Relaxed structures: ScP

Films of ScP with (11-20) faces were cut to different thicknesses. Each has the bulk's composition, and bare surfaces. The in-plane lattice was held at the bulk's, and all atoms relaxed.

The (11-20) surface of ScP (P63/mmc), 3.7 Å film, relaxed in PBEsol:
16
Lattice="12.477 0 0 0 6.3995 0 0 0 14.8474" pbc="T T F"
P 0 3.2 6.325
P 6.238 3.2 6.325
P 3.119 0.594 6.456
P 9.358 5.806 6.456
Sc 7.75 1.259 6.962
Sc 10.965 1.259 6.962
Sc 1.511 5.14 6.962
Sc 4.727 5.14 6.962
Sc 1.511 1.941 7.886
Sc 4.727 1.941 7.886
Sc 7.75 4.459 7.886
Sc 10.965 4.459 7.886
P 9.358 2.606 8.392
P 3.119 3.793 8.392
P 0 0 8.522
P 6.238 0 8.522

The (11-20) surface of ScP (P63/mmc), 5.5 Å film, relaxed in PBEsol:
24
Lattice="12.477 0 0 0 6.3995 0 0 0 16.6949" pbc="T T F"
P 0 3.2 6.445
P 6.238 3.2 6.445
P 3.119 0.699 6.526
P 9.358 5.701 6.526
Sc 7.711 1.179 6.651
Sc 11.005 1.179 6.651
Sc 1.472 5.221 6.651
Sc 4.766 5.221 6.651
P 0 0 8.347
P 6.238 0 8.347
Sc 1.506 2.074 8.347
Sc 4.732 2.074 8.347
P 9.358 2.266 8.347
P 3.119 4.134 8.347
Sc 7.745 4.325 8.347
Sc 10.971 4.325 8.347
Sc 7.711 1.179 10.044
Sc 11.005 1.179 10.044
Sc 1.472 5.221 10.044
Sc 4.766 5.221 10.044
P 3.119 0.699 10.169
P 0 3.2 10.25
P 6.238 3.2 10.25
P 9.358 5.701 10.169

The (11-20) surface of ScP (P63/mmc), 7.4 Å film, relaxed in PBEsol:
32
Lattice="12.477 0 0 0 6.3995 0 0 0 18.5423" pbc="T T F"
P 0 3.2 6.416
P 6.238 3.2 6.416
P 3.119 0.746 6.551
P 9.358 5.654 6.551
Sc 7.716 1.157 6.765
Sc 11 1.157 6.765
Sc 1.477 5.242 6.765
Sc 4.761 5.242 6.765
Sc 1.52 2.073 8.188
Sc 4.718 2.073 8.188
Sc 7.759 4.326 8.188
Sc 10.957 4.326 8.188
P 0 0 8.433
P 6.238 0 8.433
P 9.358 2.248 8.37
P 3.119 4.151 8.37
P 0 3.2 10.109
P 6.238 3.2 10.109
P 3.119 0.952 10.172
P 9.358 5.448 10.172
Sc 7.759 1.126 10.354
Sc 10.957 1.126 10.354
Sc 1.52 5.273 10.354
Sc 4.718 5.273 10.354
Sc 1.477 2.042 11.777
Sc 4.761 2.042 11.777
Sc 7.716 4.357 11.777
Sc 11 4.357 11.777
P 9.358 2.454 11.992
P 3.119 3.945 11.992
P 0 0 12.126
P 6.238 0 12.126

The (11-20) surface of ScP (P63/mmc), 9.2 Å film, relaxed in PBEsol:
40
Lattice="12.477 0 0 0 6.3995 0 0 0 20.3898" pbc="T T F"
P 0 3.2 6.41
P 6.238 3.2 6.41
P 3.119 0.741 6.563
P 9.358 5.658 6.563
Sc 7.715 1.162 6.695
Sc 11.001 1.162 6.695
Sc 1.476 5.238 6.695
Sc 4.762 5.238 6.695
Sc 1.511 2.097 8.275
Sc 4.728 2.097 8.275
P 9.358 2.221 8.349
P 3.119 4.178 8.349
Sc 7.749 4.303 8.275
Sc 10.966 4.303 8.275
P 0 0 8.375
P 6.238 0 8.375
P 3.119 1.036 10.195
Sc 7.749 1.096 10.195
Sc 10.967 1.096 10.195
P 0 3.2 10.195
P 6.238 3.2 10.195
Sc 1.51 5.304 10.195
Sc 4.728 5.304 10.195
P 9.358 5.364 10.195
P 0 0 12.015
P 6.238 0 12.015
P 9.358 2.221 12.04
P 3.119 4.178 12.04
Sc 1.511 2.097 12.115
Sc 4.728 2.097 12.115
Sc 7.749 4.303 12.115
Sc 10.966 4.303 12.115
Sc 7.715 1.162 13.695
Sc 11.001 1.162 13.695
Sc 1.476 5.238 13.695
Sc 4.762 5.238 13.695
P 3.119 0.741 13.827
P 9.358 5.658 13.827
P 0 3.2 13.98
P 6.238 3.2 13.98
